Computed properties of Zr2ZnC (P63/mmc)

Zr2ZnC was built from Zr2InC (P63/mmc) by replacing In by Zn.

Method
Our DFT code relaxed the cell in r2SCAN, with our DFT code's soft PAW datasets, plane waves to 500 eV, Gaussian smearing of 0.1 eV. That geometry also served for the hybrid HSE06 (our DFT code). A copy was also relaxed with PBEsol (our DFT code) and the machine-learned potential SevenNet-0.

Computing times, on virtual CPUs of a shared AMD EPYC server
Method | k-points | One run
r2SCAN (our DFT code) | 15×15×3 | 39 s on 1 CPU
PBEsol (our DFT code) | 15×15×3 | 29 s on 1 CPU
mBEEF (VASP) | 15×15×3 | not given
MS2 (GPAW) | 15×15×3 | not given
HSE06 (our DFT code) | 12×12×3 | 35 s on 8 CPUs
SevenNet-0 | n/a | under 1 s on 1 CPU
One run is the wall time to compute the 8-atom cell from scratch, at fixed geometry with those k-points, plus any analysis of its bands, orbitals and charges, which differs between methods.

The formation energy's elemental references include diamond-cubic C. HSE06 tends to make a metal's bands too wide and its moments too large, so a GGA is often nearer to measurement. The density of states is a broadened average over interpolated bands, and can be 20% or more from the value at the Fermi level itself.

Structure
The crystal is hexagonal (P63/mmc). Its primitive cell in POSCAR format:
Zr2ZnC
1.0
3.3127 0 0
-1.6563 2.8688 0
0 0 14.3821
C Zr Zn
2 4 2
Direct
0 0 0
0 0 0.5
0.3333 0.6667 0.5888
0.6667 0.3333 0.4112
0.6667 0.3333 0.0888
0.3333 0.6667 0.9112
0.3333 0.6667 0.25
0.6667 0.3333 0.75

Properties
Property | r2SCAN | HSE06 | PBEsol | SevenNet-0
Formation energy (eV/atom) | −0.615 | n/a | −0.550 | −0.602
Volume per atom (Å³) | 17.09 | n/a | 16.59 | 17.28
Bulk modulus (GPa) | n/a | n/a | 116 | 112
Density of states at E_F (states/eV per atom) | 0.68 | 0.50 | 0.78 | n/a
Shear modulus (GPa) | n/a | n/a | 35 | 40
Highest phonon at Γ (cm⁻¹) | n/a | n/a | 573 | 498

It has no band gap in r2SCAN, and the states at the Fermi level are mainly Zr d. It has none in HSE06 either.

Stability
At 0 K, PBEsol finds an imaginary vibration in a supercell of 400 atoms, which may only come from too few k-points.